Hexagonal Sm3Fe13B2 from first principles

The starting structure is that of Nd3Co13B2 (P6/mmm), with Nd replaced by Sm, and Co replaced by Fe.

VASP relaxed the atoms and the lattice in PBE, with PBE PAW potentials (B, Fe_pv, Sm_3), a 520 eV cutoff, Gaussian smearing of 0.1 eV and 6×6×3 k-points along the computed cell's own vectors. The spins are collinear and spin–orbit coupling is left out, so no moment has an orbital part. An atom's moment is the part within a sphere round it, so the atoms' moments needn't add up to the cell's. In a test, such moments on V to Ni lay typically 0.2 to 0.4 μB from measured ordered moments. In a test, a search of spin orders like the one below ended with antiparallel spins for three in four known antiferromagnets, and with parallel ones for seven in eight ferromagnets.

Computing times, on virtual CPUs of a shared Intel Xeon server
Method | k-points | Work | Runs | Total CPU time
PBE (VASP) | 6×6×3 | 1 cell of 18 atoms, relaxed | 5 | 12 h
A total includes any relaxation, mostly from another method's geometry, and further runs for band edges, spin states, other properties or references, whose cells and meshes can differ.

The 4f electrons of Sm are frozen in the core, as in Sm³⁺, so no computed moment includes theirs. By Hund's rules the free ion has 0.71 μB, from spin and orbit together, and a crystal's field can lower that. The PBE formation energy is against the pure elements, each relaxed by the same method, and has no fitted corrections. In a test on known compounds, such values lay typically 0.05 eV per atom from measured enthalpies, and over 0.18 in one case of ten. It doesn't show whether the crystal is stable against other compounds.

Property | Method and value
Net spin moment of the 18-atom cell, without the 4f electrons of Sm | PBE gives 25.84 μB
Formation energy | PBE gives −0.119 eV/atom
Volume | PBE gives 13.77 Å³ per atom

In PBE the state given has parallel spins, and no gap or one of under 0.1 eV. Its spins started with sizes of 3 μB on Fe. The crystal was first relaxed from a start with parallel spins, and two other patterns of signs were then tried at that geometry. The first state is the one given. The nearest other had antiparallel spins that don't cancel, with a net moment of 21.70 μB for this cell, and lay 45 meV per atom of Fe above it. An order that wasn't tried may lie lower. The relaxation kept the symmetry of the atoms and their starting spins. Any distortions of under 0.02 Å were then averaged out.

The crystal is hexagonal, P6/mmm (No. 191), with a = 5.094 Å, c = 11.027 Å. These and the sites are of the conventional cell, and the computed one has 18 atoms.

Element | Site | Position | Spin moment in PBE, without the 4f electrons of Sm (μB)
B | 2c | 1/3, 2/3, 0 | −0.13
Fe | 6i | 0, 1/2, 0.1360 | 1.90
Fe | 3g | 0, 1/2, 1/2 | 2.31
Fe | 4h | 1/3, 2/3, 0.3176 | 2.41
Sm | 2e | 0, 0, 0.3247 | −0.28
Sm | 1a | 0, 0, 0 | −0.24